Relaxed structures: Ba2ZrS4

Biaxial strain was applied to Ba2ZrS4 in the (001) plane. Positive strain is tensile. Indices refer to the conventional cell of the ordered crystal (I4/mmm). The atoms and the rest of the lattice relaxed, so that the only stress is the imposed one.

Ba2ZrS4 (I4/mmm), -1% biaxial strain in the (001) plane, relaxed in PBEsol (VASP):
{"group": "I4/mmm", "cell": {"a": 4.885, "c": 15.741}, "sites": [["Ba", "4e", 0, 0, 0.3581], ["S", "4c", 0, 0.5, 0], ["S", "4e", 0, 0, 0.1634], ["Zr", "2a", 0, 0, 0]]}

Ba2ZrS4 (I4/mmm), -0.5% biaxial strain in the (001) plane, relaxed in PBEsol (VASP):
{"group": "I4/mmm", "cell": {"a": 4.909, "c": 15.699}, "sites": [["Ba", "4e", 0, 0, 0.3584], ["S", "4c", 0, 0.5, 0], ["S", "4e", 0, 0, 0.1635], ["Zr", "2a", 0, 0, 0]]}

Ba2ZrS4 (I4/mmm), +0.5% biaxial strain in the (001) plane, relaxed in PBEsol (VASP):
{"group": "I4/mmm", "cell": {"a": 4.959, "c": 15.614}, "sites": [["Ba", "4e", 0, 0, 0.3592], ["S", "4c", 0, 0.5, 0], ["S", "4e", 0, 0, 0.1636], ["Zr", "2a", 0, 0, 0]]}

Ba2ZrS4 (I4/mmm), +1% biaxial strain in the (001) plane, relaxed in PBEsol (VASP):
{"group": "I4/mmm", "cell": {"a": 4.983, "c": 15.572}, "sites": [["Ba", "4e", 0, 0, 0.3596], ["S", "4c", 0, 0.5, 0], ["S", "4e", 0, 0, 0.1637], ["Zr", "2a", 0, 0, 0]]}

Ba2ZrS4 (I4/mmm), +1% biaxial strain in the (001) plane, other dimensions held, relaxed in PBEsol (VASP):
{"group": "I4/mmm", "cell": {"a": 4.983, "c": 15.656}, "sites": [["Ba", "4e", 0, 0, 0.3593], ["S", "4c", 0, 0.5, 0], ["S", "4e", 0, 0, 0.1633], ["Zr", "2a", 0, 0, 0]]}
